Crystal record: Ag2ClI (P4mm)

This crystal was built from Cu2ClI (P4mm; itself made from CuI by substitution) by replacing Cu by Ag.

Method
The geometry is from PBE+D3(BJ) (VASP, 520 eV cutoff) under symmetry constraints. Single-point runs followed with G0W0@PBEsol (VASP). Values from the machine-learned potential MACE-MPA-0+D3(BJ) follow a separate relaxation.

Computing times, on virtual CPUs of a shared server
Method | k-points | One run
PBE+D3(BJ) (VASP) | 6×6×4 | not given
r2SCAN+D4 (VASP) | 6×6×4 | not given
PBEsol0 (PySCF) | 3×3×2 | 24 min on 1 CPU
G0W0@PBEsol (VASP) | 3×3×2 | not given
MACE-MPA-0+D3(BJ) | n/a | under 1 s on 1 CPU
One run is the wall time to compute the 4-atom cell from scratch, at fixed geometry with those k-points, plus any analysis of its bands, orbitals and charges, which differs between methods.

The cell's proportions changed by 46% as it relaxed. A machine-learned potential finds that this structure, once disturbed, distorts and gains at least 18 meV per atom. The G0W0@PBEsol gap is rough, as its k-mesh is coarse. Spin-orbit coupling is left out of the properties listed below, though the crystal holds I. The formation energy's elemental references include the I2 molecule.

Structure
The crystal is tetragonal (P4mm). Its primitive cell in POSCAR format:
Ag2ClI
1.0
4.6721 0 0
0 4.6721 0
0 0 4.6183
Cl Ag I
1 2 1
Direct
0 0 0.699
0.5 0 0.9821
0 0.5 0.9821
0.5 0.5 0.3368

Properties
Property | Method and value
Band gap (eV) | PBE+D3(BJ) gives 1.27, G0W0@PBEsol gives 2.23
Formation energy (eV/atom) | PBE+D3(BJ) gives −0.398, MACE-MPA-0+D3(BJ) gives −0.457
Volume per atom (Å³) | PBE+D3(BJ) gives 25.20, MACE-MPA-0+D3(BJ) gives 24.92
Harmonic-mean electron mass (m_e) | PBE+D3(BJ) gives 0.212

In PBE+D3(BJ) the gap is indirect; the valence edge is mainly Ag d and I p. The tight-binding model GFN1-xTB disagrees on the harmonic-mean electron mass, giving 0.595 m_e. Local-orbital rev-vdW-DF2 in the program CP2K has no result, as it relaxes the crystal to another structure.

Stability
At 0 K, PBE+D3(BJ) finds a vibration that is very soft or unstable.